Relaxed structures: NiO2

In NiO2, every O atom was replaced by S or Se. Each began in the structure of NiO2, and the atoms and the lattice relaxed within its symmetry.

NiS2 (P-3m1), relaxed in r2SCAN+D3(BJ) (doubtful):
{"group": "P-3m1", "cell": {"a": 3.345, "c": 4.8}, "sites": [["Ni", "1a", 0, 0, 0], ["S", "2d", "1/3", "2/3", 0.2406]]}

NiS2 (P-3m1), relaxed in HSE06+D3(BJ):
{"group": "P-3m1", "cell": {"a": 3.315, "c": 4.589}, "sites": [["Ni", "1a", 0, 0, 0], ["S", "2d", "1/3", "2/3", 0.2498]]}

NiSe2 (P-3m1), relaxed in HSE06+D3(BJ):
{"group": "P-3m1", "cell": {"a": 3.51, "c": 4.718}, "sites": [["Ni", "1a", 0, 0, 0], ["Se", "2d", "1/3", "2/3", 0.2553]]}
